Relaxed structures: Mg2In9Sn

In Mg2In9Sn, one Mg atom in 4 was replaced by Al, Ca or Cu. All runs used one cell of 24 atoms, in which the atoms and the lattice relaxed.

Mg2In9Sn (P4/mmm), relaxed in PBEsol:
{"group": "P4/mmm", "cell": {"a": 4.641, "c": 13.705}, "sites": [["In", "1c", 0.5, 0.5, 0], ["In", "2e", 0, 0.5, 0.5], ["In", "2h", 0.5, 0.5, 0.338], ["In", "4i", 0, 0.5, 0.1739], ["Mg", "2g", 0, 0, 0.3384], ["Sn", "1a", 0, 0, 0]]}

Mg2In9Sn (P4/mmm), relaxed in r2SCAN:
{"group": "P4/mmm", "cell": {"a": 4.668, "c": 13.834}, "sites": [["In", "1c", 0.5, 0.5, 0], ["In", "2e", 0, 0.5, 0.5], ["In", "2h", 0.5, 0.5, 0.3383], ["In", "4i", 0, 0.5, 0.175], ["Mg", "2g", 0, 0, 0.3393], ["Sn", "1a", 0, 0, 0]]}

Mg2In9Sn (P4/mmm), relaxed in HSE06:
{"group": "P4/mmm", "cell": {"a": 4.695, "c": 13.873}, "sites": [["In", "1c", 0.5, 0.5, 0], ["In", "2e", 0, 0.5, 0.5], ["In", "2h", 0.5, 0.5, 0.3382], ["In", "4i", 0, 0.5, 0.174], ["Mg", "2g", 0, 0, 0.3388], ["Sn", "1a", 0, 0, 0]]}

Al substituting for Mg in Mg2In9Sn (P4/mmm), 1 in 4, relaxed in PBEsol:
{"group": "I4mm", "cell": {"a": 6.568, "c": 27.307}, "sites": [["Al", "2a", 0, 0, 0.168], ["In", "4b", 0, 0.5, 0.0001], ["In", "4b", 0, 0.5, 0.1686], ["In", "4b", 0, 0.5, 0.3311], ["In", "8c", 0.2478, 0.2478, 0.2495], ["In", "8c", 0.2489, 0.2489, 0.0872], ["In", "8c", 0.2498, 0.2498, 0.9133], ["Mg", "2a", 0, 0, 0.3316], ["Mg", "2a", 0, 0, 0.6693], ["Mg", "2a", 0, 0, 0.8308], ["Sn", "2a", 0, 0, 0.0006], ["Sn", "2a", 0, 0, 0.5004]]}

Al substituting for Mg in Mg2In9Sn (P4/mmm), 1 in 4, relaxed in r2SCAN:
{"group": "I4mm", "cell": {"a": 6.596, "c": 27.661}, "sites": [["Al", "2a", 0, 0, 0.1685], ["In", "4b", 0, 0.5, 0.1688], ["In", "4b", 0, 0.5, 0.3308], ["In", "4b", 0, 0.5, 0.4995], ["In", "8c", 0.2474, 0.2474, 0.2496], ["In", "8c", 0.2489, 0.2489, 0.0877], ["In", "8c", 0.2497, 0.2497, 0.9126], ["Mg", "2a", 0, 0, 0.3314], ["Mg", "2a", 0, 0, 0.6701], ["Mg", "2a", 0, 0, 0.8304], ["Sn", "2a", 0, 0, 0.0011], ["Sn", "2a", 0, 0, 0.5007]]}

Al substituting for Mg in Mg2In9Sn (P4/mmm), 1 in 4, relaxed in HSE06:
{"group": "I4mm", "cell": {"a": 6.643, "c": 27.677}, "sites": [["Al", "2a", 0, 0, 0.1681], ["In", "4b", 0, 0.5, 0.1687], ["In", "4b", 0, 0.5, 0.3309], ["In", "4b", 0, 0.5, 0.5], ["In", "8c", 0.2477, 0.2477, 0.2496], ["In", "8c", 0.249, 0.249, 0.0872], ["In", "8c", 0.2498, 0.2498, 0.9132], ["Mg", "2a", 0, 0, 0.3314], ["Mg", "2a", 0, 0, 0.6696], ["Mg", "2a", 0, 0, 0.8307], ["Sn", "2a", 0, 0, 0.0009], ["Sn", "2a", 0, 0, 0.5004]]}

Ca substituting for Mg in Mg2In9Sn (P4/mmm), 1 in 4, relaxed in PBEsol:
{"group": "I4mm", "cell": {"a": 6.592, "c": 27.422}, "sites": [["Ca", "2a", 0, 0, 0.1686], ["In", "4b", 0, 0.5, 0.1688], ["In", "4b", 0, 0.5, 0.3313], ["In", "4b", 0, 0.5, 0.4987], ["In", "8c", 0.2446, 0.2446, 0.5855], ["In", "8c", 0.2451, 0.2451, 0.7515], ["In", "8c", 0.2497, 0.2497, 0.9128], ["Mg", "2a", 0, 0, 0.3298], ["Mg", "2a", 0, 0, 0.6692], ["Mg", "2a", 0, 0, 0.8317], ["Sn", "2a", 0, 0, 0.0037], ["Sn", "2a", 0, 0, 0.5002]]}

Ca substituting for Mg in Mg2In9Sn (P4/mmm), 1 in 4, relaxed in r2SCAN:
{"group": "I4mm", "cell": {"a": 6.645, "c": 27.674}, "sites": [["Ca", "2a", 0, 0, 0.1678], ["In", "4b", 0, 0.5, 0.1685], ["In", "4b", 0, 0.5, 0.3311], ["In", "4b", 0, 0.5, 0.4973], ["In", "8c", 0.2404, 0.2404, 0.5859], ["In", "8c", 0.2462, 0.2462, 0.7516], ["In", "8c", 0.2478, 0.2478, 0.9121], ["Mg", "2a", 0, 0, 0.33], ["Mg", "2a", 0, 0, 0.6706], ["Mg", "2a", 0, 0, 0.8306], ["Sn", "2a", 0, 0, 0.0105], ["Sn", "2a", 0, 0, 0.4987]]}

Ca substituting for Mg in Mg2In9Sn (P4/mmm), 1 in 4, relaxed in HSE06:
{"group": "I4mm", "cell": {"a": 6.68, "c": 27.764}, "sites": [["Ca", "2a", 0, 0, 0.1684], ["In", "4b", 0, 0.5, 0.1688], ["In", "4b", 0, 0.5, 0.3313], ["In", "4b", 0, 0.5, 0.4982], ["In", "8c", 0.2435, 0.2435, 0.5852], ["In", "8c", 0.245, 0.245, 0.7518], ["In", "8c", 0.2494, 0.2494, 0.9127], ["Mg", "2a", 0, 0, 0.3298], ["Mg", "2a", 0, 0, 0.6694], ["Mg", "2a", 0, 0, 0.8316], ["Sn", "2a", 0, 0, 0.0052], ["Sn", "2a", 0, 0, 0.5002]]}

Cu substituting for Mg in Mg2In9Sn (P4/mmm), 1 in 4, relaxed in PBEsol:
24
Lattice="-4.5855 4.5013 0.099 -4.6276 -4.5434 0.014 4.4364 0.149 13.9963" pbc="T T T"
In -6.464 -2.531 0.188
In -2.767 -2.406 0.173
Sn -4.587 3.744 0.162
In -6.383 -0.253 2.304
In -2.952 -0.132 2.441
In -4.583 -3.162 2.656
In -4.758 2.667 3.098
Cu -3.138 4.359 4.618
In -2.098 1.904 4.688
In -2.673 -2.053 4.84
Mg -4.95 0.103 4.98
In -0.091 -1.714 6.516
In -2.501 -4.266 7.115
In -2.586 0.186 7.111
In -0.25 2.401 7.15
In -2.484 -2.042 9.285
Mg -0.249 0.114 9.27
Mg -4.823 0.321 9.266
In -2.596 2.454 9.332
In -0.193 2.454 11.307
In -0.243 -1.961 11.625
In 2.21 0.195 11.603
In -2.655 0.204 11.742
Sn -0.15 0.547 13.797

Cu substituting for Mg in Mg2In9Sn (P4/mmm), 1 in 4, relaxed in HSE06:
24
Lattice="-4.6165 4.5837 0.1159 -4.6777 -4.6456 0.0097 4.4578 0.1932 14.1076" pbc="T T T"
In -6.484 -2.666 0.182
In -2.764 -2.441 0.162
Sn -4.559 3.739 0.191
In -6.433 -0.309 2.302
In -2.992 -0.141 2.492
In -4.613 -3.27 2.636
In -4.816 2.699 3.148
In -2.093 1.964 4.714
Cu -3.163 4.455 4.669
In -2.742 -2.095 4.898
Mg -5.012 0.126 5.043
In -0.109 -1.763 6.596
In -2.58 -4.343 7.187
In -2.604 0.219 7.155
In -0.278 2.504 7.241
In -2.52 -2.05 9.34
Mg -4.878 0.352 9.337
Mg -0.283 0.164 9.351
In -2.652 2.524 9.429
In -0.202 2.535 11.399
In -0.29 -1.918 11.717
In 2.229 0.241 11.677
In -2.731 0.259 11.856
Sn -0.137 0.594 13.914
